Relaxed structures: SbNO

Biaxial strain was applied to SbNO in the (001) plane. Positive strain is tensile. Indices refer to the conventional cell of the ordered crystal (Cc). The atoms and the rest of the lattice relaxed, so that the only stress is the imposed one.

SbNO (Cc), relaxed in rev-vdW-DF2 (VASP):
{"group": "Cc", "cell": {"a": 7.555, "b": 7.872, "c": 5.132, "beta": 129.31}, "sites": [["N", "4a", 0.3222, 0.1482, 0.9102], ["O", "4a", 0.4133, 0.4234, 0.5621], ["Sb", "4a", 0.0007, 0.1469, 0.4994]]}

SbNO (Cc), relaxed in BEEF-vdW (VASP):
{"group": "Cc", "cell": {"a": 7.954, "b": 7.895, "c": 5.375, "beta": 132.19}, "sites": [["N", "4a", 0.1753, 0.3498, 0.5987], ["O", "4a", 0.0883, 0.0689, 0.9268], ["Sb", "4a", 0.0002, 0.1452, 0.5029]]}

SbNO (Cc), relaxed in MS2 (VASP):
{"group": "Cc", "cell": {"a": 7.763, "b": 7.788, "c": 5.269, "beta": 131.49}, "sites": [["N", "4a", 0.3249, 0.1475, 0.9039], ["O", "4a", 0.4114, 0.4302, 0.5712], ["Sb", "4a", 0.4999, 0.3538, 0.9965]]}

SbNO (Cc), -0.5% biaxial strain in the (001) plane, relaxed in r2SCAN (our DFT code):
{"group": "Cc", "cell": {"a": 7.801, "b": 7.801, "c": 5.288, "beta": 131.34}, "sites": [["N", "4a", 0.1805, 0.3455, 0.6045], ["O", "4a", 0.0837, 0.0679, 0.9208], ["Sb", "4a", 0.4997, 0.3544, 0.0031]]}

SbNO (Cc), -0.5% biaxial strain in the (001) plane, relaxed in PBEsol (our DFT code):
{"group": "Cc", "cell": {"a": 7.71, "b": 7.81, "c": 5.286, "beta": 130.82}, "sites": [["N", "4a", 0.3218, 0.1516, 0.8987], ["O", "4a", 0.4133, 0.4297, 0.5751], ["Sb", "4a", 0.0011, 0.1453, 0.4979]]}

SbNO (Cc), -0.5% biaxial strain in the (001) plane, relaxed in rev-vdW-DF2 (VASP):
{"group": "Cc", "cell": {"a": 7.514, "b": 7.823, "c": 5.144, "beta": 128.9}, "sites": [["N", "4a", 0.3215, 0.1474, 0.9096], ["O", "4a", 0.4129, 0.4229, 0.5628], ["Sb", "4a", 0.0018, 0.1472, 0.4991]]}

SbNO (Cc), -0.5% biaxial strain in the (001) plane, relaxed in BEEF-vdW (VASP):
{"group": "Cc", "cell": {"a": 7.918, "b": 7.854, "c": 5.38, "beta": 131.88}, "sites": [["N", "4a", 0.1757, 0.3506, 0.599], ["O", "4a", 0.0886, 0.0694, 0.9265], ["Sb", "4a", 0.4995, 0.3546, 0.0029]]}

SbNO (Cc), -0.5% biaxial strain in the (001) plane, relaxed in MS2 (VASP):
{"group": "Cc", "cell": {"a": 7.732, "b": 7.744, "c": 5.275, "beta": 131.18}, "sites": [["N", "4a", 0.3243, 0.1468, 0.9037], ["O", "4a", 0.4111, 0.4296, 0.5715], ["Sb", "4a", 0.0008, 0.1464, 0.4965]]}

SbNO (Cc), -0.5% biaxial strain in the (001) plane, relaxed in HSE06 (our DFT code):
{"group": "Cc", "cell": {"a": 7.986, "b": 7.819, "c": 5.424, "beta": 132.78}, "sites": [["N", "4a", 0.3197, 0.157, 0.2559], ["O", "4a", 0.4167, 0.4407, 0.7415], ["Sb", "4a", 0.4997, 0.3555, 0.5034]]}

SbNO (Cc), +0.5% biaxial strain in the (001) plane, relaxed in r2SCAN (our DFT code):
{"group": "Cc", "cell": {"a": 7.88, "b": 7.88, "c": 5.292, "beta": 132.06}, "sites": [["N", "4a", 0.1793, 0.3441, 0.6048], ["O", "4a", 0.0835, 0.0662, 0.9205], ["Sb", "4a", 0.001, 0.1451, 0.5031]]}

SbNO (Cc), +0.5% biaxial strain in the (001) plane, relaxed in PBEsol (our DFT code):
{"group": "Cc", "cell": {"a": 7.787, "b": 7.888, "c": 5.287, "beta": 131.53}, "sites": [["N", "4a", 0.3229, 0.1532, 0.8986], ["O", "4a", 0.4137, 0.4312, 0.5751], ["Sb", "4a", 0.4997, 0.3552, 0.9979]]}

SbNO (Cc), +0.5% biaxial strain in the (001) plane, relaxed in rev-vdW-DF2 (VASP):
{"group": "Cc", "cell": {"a": 7.59, "b": 7.902, "c": 5.128, "beta": 129.62}, "sites": [["N", "4a", 0.1773, 0.3512, 0.5895], ["O", "4a", 0.0864, 0.0763, 0.9383], ["Sb", "4a", 0.0001, 0.1468, 0.5006]]}

SbNO (Cc), +0.5% biaxial strain in the (001) plane, relaxed in BEEF-vdW (VASP):
{"group": "Cc", "cell": {"a": 7.949, "b": 7.933, "c": 5.377, "beta": 132.22}, "sites": [["N", "4a", 0.3255, 0.1509, 0.2495], ["O", "4a", 0.4116, 0.4318, 0.7502], ["Sb", "4a", 0.4991, 0.355, 0.5011]]}

SbNO (Cc), +0.5% biaxial strain in the (001) plane, relaxed in MS2 (VASP):
{"group": "Cc", "cell": {"a": 7.81, "b": 7.822, "c": 5.274, "beta": 131.9}, "sites": [["N", "4a", 0.3255, 0.1482, 0.9039], ["O", "4a", 0.4115, 0.431, 0.5712], ["Sb", "4a", 0.4992, 0.3541, 0.9964]]}

SbNO (Cc), +0.5% biaxial strain in the (001) plane, relaxed in HSE06 (our DFT code):
{"group": "Cc", "cell": {"a": 7.909, "b": 7.897, "c": 5.432, "beta": 132.22}, "sites": [["N", "4a", 0.3205, 0.1587, 0.258], ["O", "4a", 0.4171, 0.4426, 0.7414], ["Sb", "4a", 0.4987, 0.3559, 0.5014]]}

SbNO (Cc), +1% biaxial strain in the (001) plane, relaxed in r2SCAN (our DFT code):
{"group": "Cc", "cell": {"a": 7.856, "b": 7.919, "c": 5.295, "beta": 131.92}, "sites": [["N", "4a", 0.1788, 0.3434, 0.2526], ["O", "4a", 0.0834, 0.0654, 0.7464], ["Sb", "4a", 0.0016, 0.1449, 0.0002]]}

SbNO (Cc), +1% biaxial strain in the (001) plane, relaxed in PBEsol (our DFT code):
{"group": "Cc", "cell": {"a": 7.826, "b": 7.927, "c": 5.288, "beta": 131.88}, "sites": [["N", "4a", 0.1766, 0.3461, 0.6014], ["O", "4a", 0.0862, 0.068, 0.9249], ["Sb", "4a", 0.001, 0.1446, 0.5021]]}

SbNO (Cc), +1% biaxial strain in the (001) plane, relaxed in rev-vdW-DF2 (VASP):
{"group": "Cc", "cell": {"a": 7.627, "b": 7.941, "c": 5.121, "beta": 129.99}, "sites": [["N", "4a", 0.1767, 0.3505, 0.589], ["O", "4a", 0.0861, 0.0759, 0.9389], ["Sb", "4a", 0.001, 0.1466, 0.5004]]}

SbNO (Cc), +1% biaxial strain in the (001) plane, relaxed in BEEF-vdW (VASP):
{"group": "Cc", "cell": {"a": 7.902, "b": 7.972, "c": 5.377, "beta": 131.89}, "sites": [["N", "4a", 0.1739, 0.3484, 0.2495], ["O", "4a", 0.0884, 0.0675, 0.7495], ["Sb", "4a", 0.0015, 0.1447, 0.0002]]}

SbNO (Cc), +1% biaxial strain in the (001) plane, relaxed in MS2 (VASP):
{"group": "Cc", "cell": {"a": 7.843, "b": 7.861, "c": 5.275, "beta": 132.22}, "sites": [["N", "4a", 0.3261, 0.149, 0.2481], ["O", "4a", 0.4116, 0.4317, 0.752], ["Sb", "4a", 0.4985, 0.3543, 0.5006]]}

SbNO (Cc), +1% biaxial strain in the (001) plane, relaxed in HSE06 (our DFT code):
{"group": "Cc", "cell": {"a": 7.87, "b": 7.936, "c": 5.436, "beta": 131.95}, "sites": [["N", "4a", 0.3208, 0.1595, 0.2591], ["O", "4a", 0.4173, 0.4436, 0.7413], ["Sb", "4a", 0.4982, 0.3561, 0.5004]]}

SbNO (Cc), +1% biaxial strain in the (001) plane, other dimensions held, relaxed in r2SCAN (our DFT code):
{"group": "Cc", "cell": {"a": 7.92, "b": 7.919, "c": 5.314, "beta": 131.98}, "sites": [["N", "4a", 0.1813, 0.342, 0.6083], ["O", "4a", 0.0813, 0.0646, 0.9167], ["Sb", "4a", 0.0011, 0.1452, 0.5034]]}

SbNO (Cc), +1% biaxial strain in the (001) plane, other dimensions held, relaxed in PBEsol (our DFT code):
{"group": "Cc", "cell": {"a": 7.827, "b": 7.927, "c": 5.309, "beta": 131.47}, "sites": [["N", "4a", 0.179, 0.3449, 0.6047], ["O", "4a", 0.0844, 0.0672, 0.9212], ["Sb", "4a", 0.0005, 0.1449, 0.5025]]}

SbNO (Cc), +1% biaxial strain in the (001) plane, other dimensions held, relaxed in rev-vdW-DF2 (VASP):
{"group": "Cc", "cell": {"a": 7.628, "b": 7.941, "c": 5.159, "beta": 129.56}, "sites": [["N", "4a", 0.3209, 0.1508, 0.9069], ["O", "4a", 0.4155, 0.4253, 0.5658], ["Sb", "4a", 0.4999, 0.3533, 0.9989]]}

SbNO (Cc), +1% biaxial strain in the (001) plane, other dimensions held, relaxed in BEEF-vdW (VASP):
{"group": "Cc", "cell": {"a": 7.997, "b": 7.972, "c": 5.401, "beta": 132.18}, "sites": [["N", "4a", 0.3234, 0.1529, 0.2487], ["O", "4a", 0.4138, 0.4334, 0.7508], ["Sb", "4a", 0.4989, 0.3549, 0.5012]]}

SbNO (Cc), +1% biaxial strain in the (001) plane, other dimensions held, relaxed in MS2 (VASP):
{"group": "Cc", "cell": {"a": 7.85, "b": 7.861, "c": 5.297, "beta": 131.83}, "sites": [["N", "4a", 0.1764, 0.3498, 0.5995], ["O", "4a", 0.0865, 0.0674, 0.925], ["Sb", "4a", 0.0009, 0.146, 0.504]]}

SbNO (Cc), +1% biaxial strain in the (001) plane, other dimensions held, relaxed in HSE06 (our DFT code):
{"group": "Cc", "cell": {"a": 7.948, "b": 7.936, "c": 5.454, "beta": 132.17}, "sites": [["N", "4a", 0.3185, 0.1607, 0.2577], ["O", "4a", 0.4193, 0.4444, 0.7417], ["Sb", "4a", 0.4985, 0.3558, 0.5014]]}
